Relaxed structures: MgPd3

The amount of Cd in MgPd3 was varied, by putting it in place of one Pd atom (site 1 of 3) in cells of 32, 16 and 8 atoms. In each cell the atoms and the lattice relaxed.

Cd substituting for Pd (site 1 of 3) in MgPd3 (I4/mmm), 4.17% Cd, relaxed in r2SCAN (VASP):
32
Lattice="-7.949 0.0017 0.0008 -0.0017 7.949 -0.0008 1.9876 1.9876 -7.7845" pbc="T T T"
Pd -3.972 1.987 -7.76
Pd -5.964 3.979 -7.76
Pd -1.985 3.978 -7.761
Pd -3.973 5.966 -7.761
Mg -5.969 1.981 -5.865
Mg -1.979 1.98 -5.861
Mg -5.97 5.972 -5.861
Pd -0.007 7.943 -5.862
Pd -3.969 3.982 -5.825
Pd -0.006 3.983 -5.82
Mg -1.98 5.97 -5.842
Pd -3.968 7.944 -5.82
Pd -3.975 1.987 -3.914
Pd 0.001 1.98 -3.91
Pd -5.964 3.975 -3.914
Pd -1.986 3.962 -3.877
Pd -3.988 5.965 -3.877
Pd 0.011 5.969 -3.873
Pd -5.971 7.952 -3.91
Pd -1.982 7.962 -3.873
Pd -5.961 1.99 -1.952
Pd -1.989 1.988 -1.958
Pd -5.963 5.962 -1.958
Mg -4.053 3.898 -1.928
Mg 0.076 3.897 -1.927
Cd -1.989 5.962 -1.946
Mg -4.054 8.027 -1.927
Mg 0.076 8.026 -1.921
Pd -1.989 0.013 -0.02
Pd -1.99 3.962 -0.022
Pd -7.937 5.962 -0.02
Pd -3.988 5.961 -0.022

Cd substituting for Pd (site 1 of 3) in MgPd3 (I4/mmm), 4.17% Cd, relaxed in PBE (VASP):
32
Lattice="-8.0242 0.0018 0.0006 -0.0018 8.0242 -0.0006 2.0061 2.0061 -7.8446" pbc="T T T"
Pd -4.01 2.005 -7.822
Pd -6.021 4.016 -7.822
Pd -2.004 4.015 -7.821
Pd -4.011 6.022 -7.821
Mg -6.025 2.001 -5.908
Mg -1.998 2 -5.905
Pd -4.007 4.019 -5.871
Pd -0.006 4.02 -5.864
Mg -6.026 6.028 -5.905
Mg -2 6.026 -5.887
Pd -4.006 8.02 -5.864
Pd -0.007 8.019 -5.907
Pd -4.013 2.006 -3.944
Pd 0.001 1.999 -3.94
Pd -6.02 4.013 -3.944
Pd -2.005 3.998 -3.909
Pd -4.028 6.021 -3.909
Pd 0.013 6.026 -3.905
Pd -6.027 8.027 -3.94
Pd -2 8.038 -3.905
Pd -6.017 2.009 -1.968
Pd -2.008 2.007 -1.974
Pd -6.019 6.018 -1.974
Cd -2.008 6.018 -1.961
Mg -4.089 3.937 -1.945
Mg 0.075 3.936 -1.944
Mg -4.09 8.101 -1.944
Mg 0.074 8.1 -1.937
Pd -2.008 0.015 -0.018
Pd -2.009 3.999 -0.02
Pd -8.011 6.018 -0.018
Pd -4.027 6.017 -0.02

Cd substituting for Pd (site 1 of 3) in MgPd3 (I4/mmm), 8.33% Cd, relaxed in r2SCAN (VASP):
16
Lattice="4.0537 4.0537 0 4.0567 -4.0567 0 -2.0268 -2.0268 -7.546" pbc="T T T"
Mg 2.028 -2.028 -5.683
Pd 0 0 -5.676
Mg 2.027 2.027 -5.671
Pd 4.055 -0.001 -5.635
Pd 2.036 -4.044 -3.77
Pd 0.013 -2.021 -3.77
Pd 4.044 -2.036 -3.77
Pd 2.021 -0.013 -3.77
Pd 2.028 -2.028 -1.899
Mg 0 0 -1.865
Mg 4.055 -0.001 -1.873
Cd 2.027 2.027 -1.883
Pd 4.043 -2.029 -0.003
Pd 2.027 -0.014 -0.003
Pd 6.083 0.011 -0.003
Pd 4.067 2.026 -0.003

Cd substituting for Pd (site 1 of 3) in MgPd3 (I4/mmm), 8.33% Cd, relaxed in PBE (VASP):
16
Lattice="4.088 4.088 0 4.091 -4.091 0 -2.044 -2.044 -7.6216" pbc="T T T"
Mg 2.046 -2.046 -5.738
Pd 0 0 -5.733
Pd 4.09 -0.002 -5.691
Mg 2.044 2.044 -5.726
Pd 2.053 -4.077 -3.809
Pd 4.077 -2.053 -3.809
Pd 0.014 -2.038 -3.809
Pd 2.038 -0.014 -3.809
Pd 2.046 -2.046 -1.918
Mg 0 0 -1.886
Mg 4.09 -0.002 -1.895
Cd 2.044 2.044 -1.901
Pd 4.076 -2.046 -0.001
Pd 2.045 -0.015 -0.001
Pd 6.134 0.012 -0.001
Pd 4.103 2.043 -0.001

Cd substituting for Pd (site 1 of 3) in MgPd3 (I4/mmm), 16.7% Cd, relaxed in r2SCAN (VASP) (doubtful):
8
Lattice="0 -4.2349 0 -4.2349 0 0 2.1175 -2.1175 -7.0491" pbc="T T T"
Pd -2.117 -4.235 -7.041
Pd 0 -2.117 -7.041
Pd 0 -4.235 -5.288
Mg -2.117 -2.117 -5.293
Pd -2.117 -4.235 -3.531
Pd 0 -2.117 -3.531
Mg 0 -4.235 -1.762
Cd -2.117 -2.117 -1.76

Cd substituting for Pd (site 1 of 3) in MgPd3 (I4/mmm), 16.7% Cd, relaxed in PBE (VASP):
8
Lattice="0 -4.2638 0 -4.2638 0 0 2.1319 -2.1319 -7.1499" pbc="T T T"
Pd -2.132 -4.264 -7.138
Pd 0 -2.132 -7.138
Pd 0 -4.264 -5.363
Mg -2.132 -2.132 -5.367
Pd -2.132 -4.264 -3.584
Pd 0 -2.132 -3.584
Mg 0 -4.264 -1.79
Cd -2.132 -2.132 -1.784
